Relaxed structures from a DFT study of Sb on As's site in InAs (F-43m); neutral

They can include metastable forms, forms that only their symmetry keeps from distorting, and reference structures, such as a clean host or a free molecule. Many lattices were held, and may come from another functional.

A supercell with the defect (31 As, 32 In and 1 Sb atoms), relaxed in r2SCAN:
64
Lattice="0 12.2627 0 -12.2627 0 0 0 0 12.2627" pbc="T T T"
In -3.07 3.065 0.001
In -0.001 6.134 0
In -9.198 9.192 0
In -6.129 12.262 0
Sb -10.729 1.533 1.532
As -4.598 1.533 1.532
As -7.639 4.624 1.535
As -1.557 4.624 1.529
As -10.729 7.665 1.532
As -4.598 7.665 1.532
As -7.639 10.706 1.529
As -1.557 10.706 1.535
In -3.07 -0.001 3.066
In -6.129 3.065 3.066
In -0.076 3.139 3.141
In -9.198 6.134 3.066
In -3.078 6.142 3.069
In -6.12 9.184 3.069
In -0.001 9.192 3.066
In -9.124 12.187 3.14
As -7.639 1.536 4.622
As -1.557 1.531 4.622
As -10.726 4.624 4.622
As -4.598 4.601 4.599
As -7.662 7.664 4.599
As -1.534 7.665 4.6
As -10.732 10.706 4.622
As -4.597 10.729 4.6
In -9.198 3.065 6.135
In -3.078 3.068 6.144
In -6.132 6.131 6.132
In -0.003 6.143 6.144
In -9.195 9.184 6.144
In -3.067 9.196 6.132
In -6.12 12.259 6.144
In -0.001 12.261 6.135
As -10.729 1.533 7.663
As -4.598 1.534 7.664
As -7.662 4.601 7.663
As -1.534 4.601 7.664
As -10.729 7.665 7.664
As -4.598 7.665 7.663
As -7.661 10.729 7.664
As -1.534 10.729 7.663
In -9.198 -0.001 9.194
In -6.121 3.068 9.186
In -0.001 3.065 9.194
In -9.195 6.142 9.186
In -3.067 6.131 9.198
In -6.132 9.196 9.198
In -0.004 9.184 9.186
In -3.078 12.259 9.186
As -7.639 1.531 10.704
As -1.557 1.537 10.704
As -10.732 4.624 10.704
As -4.597 4.601 10.727
As -7.661 7.665 10.727
As -1.534 7.665 10.727
As -10.726 10.706 10.704
As -4.598 10.729 10.727
In -9.124 3.139 12.189
In -0.075 12.187 12.189
In -6.12 6.142 12.261
In -3.078 9.184 12.261

A supercell with the defect (107 As, 108 In and 1 Sb atoms), relaxed in r2SCAN:
216
Lattice="0 18.3941 0 -18.3941 0 0 0 0 18.3941" pbc="T T T"
In -12.258 0.001 0.001
In -3.07 3.064 0.001
In 0.001 6.136 0.001
In -12.241 6.154 -0.001
In -15.33 15.324 0.001
In -3.088 15.306 -0.001
Sb -16.862 1.532 1.533
As -10.726 1.533 1.533
As -4.603 1.533 1.533
As -13.766 4.628 1.534
As -7.664 4.599 1.533
As -1.563 4.628 1.532
As -16.862 7.668 1.533
As -10.717 7.677 1.537
As -4.613 7.678 1.528
As -13.795 10.73 1.533
As -7.665 10.73 1.533
As -1.534 10.73 1.533
As -16.861 13.791 1.533
As -10.716 13.782 1.528
As -4.612 13.782 1.538
As -13.766 16.831 1.532
As -1.562 16.832 1.534
As -7.664 16.86 1.533
In -3.07 0.002 3.064
In -12.258 3.065 3.064
In -6.132 3.069 3.068
In -0.077 3.144 3.143
In -15.33 6.136 3.064
In -9.194 6.133 3.067
In -3.088 6.154 3.066
In -12.262 9.199 3.067
In -6.137 9.203 3.069
In -0.002 9.199 3.068
In -15.325 12.262 3.068
In -9.191 12.257 3.069
In -3.066 12.261 3.067
In -12.24 15.306 3.066
In -6.134 15.328 3.067
In 0.002 15.324 3.064
In -15.25 18.317 3.143
In -9.196 18.392 3.068
As -13.766 1.534 4.629
As -7.664 1.533 4.6
As -1.562 1.532 4.628
As -16.861 4.629 4.629
As -10.729 4.599 4.599
As -4.602 4.602 4.602
As -13.795 7.665 4.599
As -7.665 7.666 4.601
As -1.536 7.667 4.602
As -16.861 10.73 4.6
As -10.729 10.729 4.601
As -4.6 10.73 4.601
As -13.792 13.792 4.602
As -7.664 13.794 4.601
As -1.534 13.794 4.599
As -16.862 16.832 4.628
As -10.727 16.858 4.602
As -4.6 16.86 4.599
In 0.002 0.002 6.135
In -15.33 3.065 6.136
In -9.195 3.068 6.132
In -12.262 6.132 6.132
In -6.134 6.134 6.134
In -15.326 9.199 6.132
In -9.197 9.197 6.133
In -3.068 9.199 6.134
In -12.26 12.261 6.134
In -6.131 12.263 6.133
In -0.002 12.261 6.132
In -9.195 15.326 6.134
In -3.065 15.329 6.131
In -6.134 18.392 6.132
In -12.24 -0.001 6.154
In -3.088 3.066 6.153
In -0.001 6.154 6.154
In -15.328 15.307 6.153
As -16.861 1.533 7.669
As -10.716 1.537 7.678
As -4.612 1.528 7.678
As -13.795 4.599 7.666
As -7.665 4.601 7.666
As -1.536 4.602 7.667
As -16.857 7.678 7.678
As -10.73 7.664 7.664
As -4.6 7.665 7.666
As -13.793 10.729 7.666
As -7.664 10.73 7.665
As -1.535 10.73 7.666
As -16.866 13.782 7.678
As -10.729 13.794 7.666
As -4.598 13.796 7.664
As -13.792 16.858 7.667
As -7.664 16.859 7.666
As -1.534 16.86 7.666
In -12.262 3.068 9.199
In -6.137 3.069 9.202
In -0.002 3.068 9.198
In -15.326 6.132 9.199
In -9.197 6.134 9.197
In -3.068 6.134 9.199
In -12.26 9.197 9.197
In -6.132 9.198 9.197
In -0.003 9.203 9.203
In -15.325 12.257 9.203
In -9.196 12.262 9.197
In -3.068 12.263 9.197
In -12.26 15.326 9.199
In -6.131 15.326 9.197
In -0.002 15.327 9.199
In -15.326 18.392 9.198
In -9.191 18.391 9.203
In -3.067 18.392 9.199
As -13.795 1.533 10.73
As -7.665 1.533 10.73
As -1.534 1.533 10.73
As -16.861 4.599 10.73
As -10.728 4.601 10.73
As -4.6 4.601 10.73
As -13.793 7.666 10.73
As -7.664 7.665 10.73
As -1.536 7.665 10.73
As -16.861 10.729 10.73
As -10.729 10.73 10.73
As -4.6 10.73 10.73
As -13.793 13.794 10.731
As -7.664 13.794 10.73
As -1.536 13.794 10.73
As -16.861 16.86 10.73
As -10.729 16.859 10.73
As -4.6 16.859 10.73
In -12.262 -0.002 12.26
In -15.326 3.068 12.262
In -9.192 3.069 12.257
In -3.067 3.068 12.26
In -12.26 6.134 12.261
In -6.131 6.134 12.262
In -0.002 6.132 12.26
In -15.325 9.202 12.257
In -9.196 9.198 12.262
In -3.068 9.197 12.262
In -12.26 12.263 12.263
In -6.132 12.262 12.262
In -0.003 12.257 12.257
In -15.326 15.328 12.26
In -9.197 15.326 12.262
In -3.068 15.326 12.261
In -6.137 18.391 12.257
In -0.002 18.392 12.261
As -16.862 1.532 13.792
As -10.717 1.528 13.782
As -4.613 1.537 13.782
As -13.792 4.602 13.793
As -7.664 4.601 13.794
As -1.534 4.599 13.794
As -16.866 7.677 13.782
As -10.729 7.665 13.795
As -4.599 7.664 13.795
As -13.793 10.73 13.794
As -7.664 10.73 13.794
As -1.536 10.729 13.794
As -16.857 13.781 13.782
As -10.73 13.795 13.795
As -4.6 13.794 13.795
As -13.795 16.86 13.794
As -7.665 16.859 13.794
As -1.536 16.858 13.792
In -15.33 0.001 15.324
In -3.088 -0.001 15.306
In -12.241 3.067 15.306
In -6.134 3.068 15.327
In 0.001 3.065 15.324
In -9.195 6.134 15.326
In -3.066 6.132 15.328
In -15.327 6.153 15.306
In -12.26 9.199 15.326
In -6.131 9.197 15.326
In -0.002 9.199 15.327
In -15.326 12.26 15.327
In -9.197 12.263 15.326
In -3.068 12.261 15.326
In -12.262 15.328 15.328
In -6.133 15.326 15.326
In -0.001 15.306 15.306
In -9.195 18.392 15.327
As -13.766 1.532 16.832
As -1.563 1.533 16.831
As -16.862 4.628 16.832
As -16.861 16.831 16.831
As -7.665 1.533 16.86
As -10.727 4.602 16.858
As -4.6 4.599 16.861
As -13.793 7.667 16.858
As -7.664 7.666 16.859
As -1.534 7.665 16.861
As -16.862 10.729 16.86
As -10.728 10.73 16.859
As -4.601 10.729 16.859
As -13.795 13.794 16.861
As -7.665 13.794 16.859
As -1.536 13.792 16.858
As -10.729 16.86 16.861
As -4.602 16.858 16.858
In -15.251 3.143 18.317
In -0.077 18.317 18.316
In -9.196 3.068 18.392
In -6.134 6.132 18.392
In -15.326 9.198 18.392
In -9.192 9.203 18.391
In -3.067 9.2 18.392
In -12.262 12.26 18.392
In -6.137 12.257 18.391
In -0.002 12.262 18.391
In -9.195 15.328 18.392
In -6.132 18.392 18.391

A supercell with the defect (31 As, 32 In and 1 Sb atoms), relaxed in HSE06 with r2SCAN's correction to the forces for the k-mesh:
64
Lattice="0 12.2189 0 -12.2189 0 0 0 0 12.2189" pbc="T T T"
In -6.108 -0.001 0
In -3.06 3.053 0.001
In -0.001 6.111 0
In -9.165 9.159 0.001
Sb -10.691 1.528 1.526
As -4.582 1.527 1.527
As -7.612 4.606 1.528
As -1.55 4.605 1.525
As -10.691 7.636 1.527
As -4.581 7.638 1.527
As -7.614 10.668 1.525
As -1.55 10.669 1.529
In -3.059 -0.001 3.055
In -6.107 3.054 3.055
In -0.071 3.124 3.125
In -9.165 6.111 3.055
In -3.067 6.12 3.058
In -6.099 9.152 3.058
In -0.001 9.159 3.055
In -9.095 12.148 3.125
As -7.613 1.53 4.605
As -1.55 1.526 4.605
As -10.689 4.605 4.605
As -4.582 4.584 4.583
As -7.634 7.636 4.582
As -1.528 7.638 4.583
As -10.693 10.668 4.605
As -4.581 10.69 4.583
In -9.166 3.053 6.114
In -3.066 3.058 6.121
In -6.11 6.109 6.11
In -0.003 6.121 6.122
In -9.161 9.153 6.121
In -3.056 9.163 6.11
In -6.099 12.216 6.122
In -0.002 12.217 6.113
As -10.692 1.527 7.636
As -4.581 1.529 7.636
As -7.635 4.584 7.635
As -1.528 4.585 7.637
As -10.69 7.638 7.636
As -4.582 7.637 7.636
As -7.634 10.691 7.637
As -1.529 10.69 7.636
In -9.165 -0.001 9.161
In -6.098 3.058 9.153
In -0.001 3.054 9.161
In -9.161 6.121 9.153
In -3.055 6.109 9.165
In -6.11 9.164 9.165
In -0.003 9.152 9.154
In -3.067 12.216 9.154
As -7.613 1.526 10.667
As -1.55 1.53 10.668
As -10.693 4.606 10.667
As -4.58 4.585 10.689
As -7.634 7.638 10.689
As -1.528 7.636 10.689
As -10.689 10.669 10.668
As -4.582 10.691 10.689
In -9.094 3.124 12.148
In -0.07 12.148 12.15
In -6.098 6.121 12.217
In -3.066 9.153 12.216

A supercell with the defect (31 As, 32 In and 1 Sb atoms), relaxed in PBEsol with r2SCAN's correction to the forces for the k-mesh:
64
Lattice="0 12.2452 0 -12.2452 0 0 0 0 12.2452" pbc="T T T"
In -6.122 -0.001 0
In -3.066 3.06 0.001
In -0.002 6.124 -0.001
In -9.185 9.179 0.001
Sb -10.714 1.531 1.53
As -4.593 1.53 1.529
As -7.628 4.617 1.532
As -1.555 4.616 1.527
As -10.715 7.652 1.529
As -4.592 7.654 1.531
As -7.629 10.69 1.527
As -1.554 10.691 1.534
In -3.065 0 3.062
In -6.122 3.059 3.061
In -0.074 3.134 3.135
In -9.186 6.123 3.06
In -3.074 6.133 3.065
In -6.112 9.172 3.066
In 0.001 9.18 3.061
In -9.111 12.171 3.135
As -7.629 1.533 4.616
As -1.554 1.528 4.615
As -10.712 4.616 4.616
As -4.593 4.592 4.592
As -7.653 7.653 4.592
As -1.53 7.654 4.593
As -10.717 10.691 4.615
As -4.591 10.714 4.594
In 0 0 6.125
In -9.186 3.06 6.126
In -3.074 3.064 6.135
In -6.123 6.122 6.12
In -0.003 6.134 6.136
In -9.181 9.172 6.135
In -3.059 9.185 6.122
In -6.111 12.242 6.136
As -4.591 7.654 7.649
As -10.715 1.531 7.654
As -4.591 1.532 7.654
As -7.651 4.594 7.65
As -1.531 4.593 7.654
As -10.714 7.654 7.654
As -7.651 10.714 7.654
As -1.53 10.715 7.653
In -9.185 0 9.182
In -6.112 3.065 9.173
In -0.001 3.06 9.183
In -9.18 6.134 9.172
In -3.063 6.123 9.182
In -6.121 9.183 9.183
In -0.004 9.172 9.174
In -3.074 12.242 9.173
As -7.629 1.529 10.689
As -1.555 1.534 10.691
As -10.716 4.617 10.689
As -4.59 4.595 10.712
As -7.65 7.655 10.711
As -1.533 7.653 10.712
As -10.711 10.691 10.691
As -4.592 10.714 10.713
In -9.112 3.134 12.172
In -6.111 6.134 12.242
In -3.074 9.172 12.244
In -0.074 12.171 12.173
